Pt2Pd3Cu (P4/mmm)

The starting structure is a calculated one from the Alexandria database (agm005581685).

Structure relaxed by r2SCAN in our DFT code. Also run on that structure: the hybrid HSE06 (our DFT code) and r2SCAN+SOC (our DFT code). Relaxed separately: PBEsol (our DFT code).

Computing times, on virtual CPUs of a shared AMD EPYC server
Method | k-points | One run
r2SCAN (our DFT code) | 13×13×3 | 34 s on 1 CPU
r2SCAN (VASP) | 13×13×3 | not given
PBEsol (our DFT code) | 13×13×3 | 21 s on 1 CPU
r2SCAN+SOC (our DFT code) | 13×13×3 | 93 s on 1 CPU
HSE06 (our DFT code) | 12×12×3 | 53 s on 6 CPUs
HSEsol (our DFT code) | 12×12×3 | 40 s on 6 CPUs
One run is the wall time to compute the 6-atom cell from scratch, at fixed geometry with those k-points, plus any analysis of its bands, orbitals and charges, which differs between methods.

HSE06 tends to make a metal's bands too wide and its moments too large, so a GGA is often nearer to measurement. The density of states is a broadened average over interpolated bands, and can be 20% or more from the value at the Fermi level itself.

data_Pt2Pd3Cu
_symmetry_space_group_name_H-M 'P4/mmm'
_symmetry_Int_Tables_number 123
_cell_length_a 2.757
_cell_length_b 2.757
_cell_length_c 11.413
_cell_angle_alpha 90
_cell_angle_beta 90
_cell_angle_gamma 90
loop_
_atom_site_label
_atom_site_fract_x
_atom_site_fract_y
_atom_site_fract_z
Cu1 0.5 0.5 0.5
Pd1 0 0 0
Pd2 0 0 0.3479
Pt1 0.5 0.5 0.1728

Property | Method and value
Formation energy (eV/atom) | r2SCAN gives −0.059, PBEsol gives −0.050
Volume per atom (Å³) | r2SCAN gives 14.46, PBEsol gives 14.16
Bulk modulus (GPa) | PBEsol gives 226
Density of states at E_F (states/eV per atom) | r2SCAN gives 1.45, HSE06 gives 0.89, PBEsol gives 1.55, r2SCAN+SOC gives 1.32
Shear modulus (GPa) | PBEsol gives 66
Debye temperature from elasticity (K) | PBEsol gives 291
Highest phonon at Γ (cm⁻¹) | PBEsol gives 237

It has no band gap in r2SCAN, and the states at the Fermi level are mainly Pd d and Pt d. It has none in HSE06 or HSEsol either.

At 0 K, PBEsol finds no imaginary vibration at the zone centre.